Relaxed structures: MgHgS2

One point defect at a time was put into MgHgS2: Mg vacancy; Hg vacancy; S interstitial. The perfect cell has 40 atoms. Its lattice was held, and the atoms relaxed.

MgHgS2 (I-42d), relaxed in r2SCAN+D3(BJ) (our DFT code):
{"group": "I-42d", "cell": {"a": 5.74, "c": 11.585}, "sites": [["Hg", "4b", 0, 0, 0.5], ["Mg", "4a", 0, 0, 0], ["S", "8d", 0.2313, 0.25, 0.125]]}

MgHgS2 (I-42d), relaxed in LDA (CP2K):
{"group": "I-42d", "cell": {"a": 5.692, "c": 11.612}, "sites": [["Hg", "4b", 0, 0, 0.5], ["Mg", "4a", 0, 0, 0], ["S", "8d", 0.2372, 0.25, 0.125]]}

A neutral Mg vacancy in MgHgS2 (I-42d), 40-atom cell, spin-polarized, relaxed in r2SCAN (our DFT code):
{"group": "I-4", "cell": {"a": 12.907, "c": 11.638}, "sites": [["Hg", "2b", 0, 0, 0.5], ["Hg", "2d", 0, 0.5, 0.75], ["Hg", "8g", 0.0958, 0.2, 0.2459], ["Hg", "8g", 0.1003, 0.7106, 0.004], ["Mg", "2c", 0, 0.5, 0.25], ["Mg", "8g", 0.0971, 0.1995, 0.7519], ["Mg", "8g", 0.0996, 0.6995, 0.4994], ["S", "8g", 0.0462, 0.354, 0.3757], ["S", "8g", 0.0483, 0.8427, 0.6249], ["S", "8g", 0.0509, 0.8634, 0.1238], ["S", "8g", 0.0548, 0.3466, 0.8772], ["S", "8g", 0.2418, 0.7544, 0.3729]]}

A neutral Mg vacancy in MgHgS2 (I-42d), 40-atom cell, spin-polarized, relaxed in PBEsol (our DFT code) (doubtful):
{"group": "I-4", "cell": {"a": 12.813, "c": 11.619}, "sites": [["Hg", "2b", 0, 0, 0.5], ["Hg", "2d", 0, 0.5, 0.75], ["Hg", "8g", 0.092, 0.2001, 0.2448], ["Hg", "8g", 0.101, 0.7109, 0.0043], ["Mg", "2c", 0, 0.5, 0.25], ["Mg", "8g", 0.0981, 0.1974, 0.7536], ["Mg", "8g", 0.0996, 0.6999, 0.5], ["S", "8g", 0.0478, 0.3532, 0.3761], ["S", "8g", 0.049, 0.8447, 0.6261], ["S", "8g", 0.0492, 0.866, 0.1185], ["S", "8g", 0.0532, 0.347, 0.8771], ["S", "8g", 0.243, 0.7529, 0.3721]]}

A neutral Mg vacancy in MgHgS2 (I-42d), 40-atom cell, spin-polarized, relaxed in r2SCAN+D3(BJ) (our DFT code):
{"group": "I-4", "cell": {"a": 12.835, "c": 11.585}, "sites": [["Hg", "2b", 0, 0, 0.5], ["Hg", "2d", 0, 0.5, 0.75], ["Hg", "8g", 0.094, 0.2, 0.2453], ["Hg", "8g", 0.1013, 0.7122, 0.0036], ["Mg", "2c", 0, 0.5, 0.25], ["Mg", "8g", 0.0969, 0.1987, 0.7529], ["Mg", "8g", 0.099, 0.6993, 0.4995], ["S", "8g", 0.0472, 0.3542, 0.3759], ["S", "8g", 0.0484, 0.8427, 0.6253], ["S", "8g", 0.05, 0.8668, 0.1209], ["S", "8g", 0.0545, 0.3464, 0.8776], ["S", "8g", 0.2407, 0.7542, 0.372]]}

A neutral Hg vacancy in MgHgS2 (I-42d), 40-atom cell, spin-polarized, relaxed in r2SCAN (our DFT code):
{"group": "I-4", "cell": {"a": 12.907, "c": 11.638}, "sites": [["Hg", "2c", 0, 0.5, 0.25], ["Hg", "8g", 0.1, 0.699, 0.5014], ["Hg", "8g", 0.101, 0.1892, 0.7584], ["Mg", "2b", 0, 0, 0.5], ["Mg", "2d", 0, 0.5, 0.75], ["Mg", "8g", 0.1002, 0.1988, 0.2475], ["Mg", "8g", 0.1006, 0.7001, 0.9977], ["S", "8g", 0.0429, 0.8435, 0.1178], ["S", "8g", 0.0434, 0.3525, 0.873], ["S", "8g", 0.0529, 0.8569, 0.6259], ["S", "8g", 0.0575, 0.3459, 0.3744], ["S", "8g", 0.2458, 0.7505, 0.8728]]}

A neutral Hg vacancy in MgHgS2 (I-42d), 40-atom cell, spin-polarized, relaxed in PBEsol (our DFT code):
{"group": "I-4", "cell": {"a": 12.813, "c": 11.619}, "sites": [["Hg", "2c", 0, 0.5, 0.25], ["Hg", "8g", 0.0998, 0.699, 0.5012], ["Hg", "8g", 0.1032, 0.1882, 0.7589], ["Mg", "2b", 0, 0, 0.5], ["Mg", "2d", 0, 0.5, 0.75], ["Mg", "8g", 0.0986, 0.1979, 0.2465], ["Mg", "8g", 0.0996, 0.7024, 0.9998], ["S", "8g", 0.0418, 0.85, 0.1149], ["S", "8g", 0.0449, 0.3513, 0.8731], ["S", "8g", 0.0516, 0.8551, 0.6262], ["S", "8g", 0.0564, 0.3465, 0.3743], ["S", "8g", 0.2467, 0.7503, 0.8732]]}

A neutral Hg vacancy in MgHgS2 (I-42d), 40-atom cell, spin-polarized, relaxed in r2SCAN+D3(BJ) (our DFT code):
{"group": "I-4", "cell": {"a": 12.835, "c": 11.585}, "sites": [["Hg", "2c", 0, 0.5, 0.25], ["Hg", "8g", 0.0992, 0.699, 0.5016], ["Hg", "8g", 0.1015, 0.1877, 0.7602], ["Mg", "2b", 0, 0, 0.5], ["Mg", "2d", 0, 0.5, 0.75], ["Mg", "8g", 0.0999, 0.198, 0.246], ["Mg", "8g", 0.1008, 0.7007, 0.9979], ["S", "8g", 0.0412, 0.8469, 0.1138], ["S", "8g", 0.0433, 0.3524, 0.8732], ["S", "8g", 0.0526, 0.857, 0.6264], ["S", "8g", 0.0583, 0.3454, 0.3737], ["S", "8g", 0.2466, 0.7499, 0.8725]]}

A neutral S interstitial in MgHgS2 (I-42d), 40-atom cell, relaxed in r2SCAN (our DFT code):
41
Lattice="8.6581 -2.886 5.8191 -8.6581 2.886 5.8191 -2.886 -8.6581 5.8191" pbc="T T T"
Hg -2.905 0.082 2.819
Mg -0.007 -2.851 2.927
S -1.561 -1.568 4.303
S 1.386 -4.179 4.406
S 4.405 -1.631 4.477
Hg -5.648 0.041 5.71
Mg -2.859 -8.63 5.822
Mg -2.981 -2.876 5.782
Hg -0.019 -5.79 5.899
Mg 2.874 -2.932 5.864
Hg -0.182 -0.477 6.049
S 1.628 -7.25 7.188
S -1.57 -4.235 7.215
S -7.322 1.381 7.207
S -4.183 -7.173 7.271
S 4.22 -4.349 7.31
S -4.236 -1.41 7.276
S 1.584 -1.544 7.406
Hg 0.265 -9.082 8.529
Mg 2.849 -5.802 8.73
Mg -2.86 -5.707 8.719
Hg -5.881 -2.778 8.705
Hg -0.046 -3.013 8.85
Mg -2.87 -0.06 8.786
S -0.718 -6.859 9.43
S 4.311 -7.14 10.144
S -7.153 -7.023 10.144
S -4.355 -4.299 10.075
S -10.102 -4.398 10.189
S 1.515 -4.418 10.249
S -1.411 -1.353 10.23
S -2.217 -6.888 10.914
Mg -5.63 -5.75 11.569
Mg -0.054 -5.741 11.625
Hg -2.915 -2.904 11.645
Hg 2.908 -8.575 11.681
S -4.495 -7.252 13.145
S 1.291 -7.183 13.068
S -1.336 -4.266 13.125
Hg -2.875 -5.799 14.472
Mg -0.011 -8.606 14.558

A neutral S interstitial in MgHgS2 (I-42d), 40-atom cell, relaxed in PBEsol (our DFT code):
41
Lattice="8.5952 -2.8651 5.8095 -8.5952 2.8651 5.8095 -2.8651 -8.5952 5.8095" pbc="T T T"
Hg -2.886 0.075 2.833
Mg -0.004 -2.836 2.926
S -1.547 -1.544 4.298
S 1.377 -4.178 4.397
S 4.375 -1.608 4.465
Hg -5.615 0.044 5.705
Mg -2.84 -8.568 5.816
Mg -2.961 -2.857 5.773
Hg -0.018 -5.751 5.88
Mg 2.855 -2.92 5.851
Hg -0.173 -0.46 6.029
S 1.592 -7.209 7.176
S -1.537 -4.208 7.198
S -7.254 1.364 7.195
S -4.177 -7.125 7.261
S 4.205 -4.321 7.304
S -4.223 -1.397 7.26
S 1.558 -1.54 7.391
Hg 0.253 -9.005 8.527
Mg 2.814 -5.764 8.716
Mg -2.842 -5.661 8.695
Hg -5.829 -2.763 8.684
Hg -0.043 -2.988 8.824
Mg -2.844 -0.06 8.763
S -0.701 -6.796 9.408
S 4.274 -7.106 10.127
S -7.101 -6.986 10.13
S -4.316 -4.249 10.06
S -10.031 -4.353 10.172
S 1.497 -4.372 10.232
S -1.399 -1.362 10.212
S -2.212 -6.823 10.902
Mg -5.577 -5.71 11.549
Mg -0.054 -5.691 11.616
Hg -2.893 -2.873 11.628
Hg 2.883 -8.526 11.658
S 1.303 -7.13 13.045
S -4.428 -7.2 13.117
S -1.35 -4.234 13.107
Mg -0.01 -8.543 14.53
Hg -2.854 -5.748 14.465

A neutral S interstitial in MgHgS2 (I-42d), 40-atom cell, relaxed in r2SCAN+D3(BJ) (our DFT code):
41
Lattice="8.6102 -2.8701 5.7923 -8.6102 2.8701 5.7923 -2.8701 -8.6102 5.7923" pbc="T T T"
Hg -2.894 0.088 2.797
Mg -0.01 -2.832 2.914
S -1.561 -1.556 4.277
S 1.371 -4.15 4.392
S 4.387 -1.625 4.467
Hg -5.608 0.052 5.68
Mg -2.84 -8.579 5.797
Mg -2.97 -2.857 5.753
Mg 2.857 -2.917 5.841
Hg -0.019 -5.76 5.881
Hg -0.177 -0.497 6.021
S 1.623 -7.218 7.154
S -4.155 -7.129 7.237
S -1.564 -4.206 7.181
S -4.214 -1.4 7.244
S -7.284 1.373 7.173
S 4.194 -4.329 7.278
S 1.581 -1.54 7.383
Hg 0.273 -9.045 8.49
Mg 2.829 -5.773 8.692
Mg -2.843 -5.671 8.681
Hg -5.865 -2.752 8.658
Mg -2.853 -0.063 8.749
Hg -0.047 -3.005 8.818
S -0.712 -6.825 9.381
S -4.334 -4.266 10.019
S 4.29 -7.102 10.091
S -7.107 -6.973 10.095
S -10.046 -4.37 10.144
S 1.512 -4.396 10.21
S -1.399 -1.344 10.187
S -2.213 -6.858 10.862
Mg -5.584 -5.717 11.513
Hg 2.896 -8.521 11.63
Mg -0.06 -5.711 11.566
Hg -2.901 -2.89 11.59
S 1.277 -7.142 13.004
S -4.47 -7.221 13.08
S -1.326 -4.243 13.062
Hg -2.859 -5.771 14.397
Mg -0.012 -8.552 14.493

A neutral S interstitial in MgHgS2 (I-42d), 40-atom cell, relaxed in LDA (CP2K):
41
Lattice="8.5382 -2.8461 5.8058 -8.5382 2.8461 5.8058 -2.8461 -8.5382 5.8058" pbc="T T T"
Hg -2.871 0.083 2.831
Mg -0.017 -2.821 2.941
S -1.54 -1.506 4.299
S 1.362 -4.163 4.406
S 4.353 -1.588 4.461
Mg -2.954 -2.836 5.75
Hg -5.571 0.059 5.714
Mg -2.811 -8.506 5.807
Mg 2.84 -2.897 5.848
Hg -0.013 -5.722 5.892
Hg -0.15 -0.457 6.023
S 1.57 -7.185 7.169
S -4.163 -7.076 7.249
S -1.518 -4.17 7.18
S -7.209 1.342 7.192
S 4.181 -4.292 7.31
S -4.215 -1.396 7.253
S 1.54 -1.546 7.401
Hg 0.229 -8.955 8.535
Mg 2.769 -5.732 8.709
Mg -2.827 -5.613 8.668
Hg -5.806 -2.74 8.685
Hg -0.053 -2.974 8.822
Mg -2.827 -0.075 8.753
S -0.694 -6.751 9.393
S -4.277 -4.197 10.048
S 4.244 -7.072 10.101
S -7.047 -6.943 10.13
S -9.956 -4.307 10.162
S 1.491 -4.323 10.232
S -1.389 -1.365 10.211
S -2.192 -6.78 10.894
Mg -5.513 -5.671 11.533
Hg 2.872 -8.465 11.639
Mg -0.04 -5.645 11.618
Hg -2.878 -2.841 11.633
S 1.311 -7.087 13.036
S -4.384 -7.165 13.106
S -1.354 -4.203 13.102
Hg -2.834 -5.72 14.448
Mg -0.004 -8.491 14.519
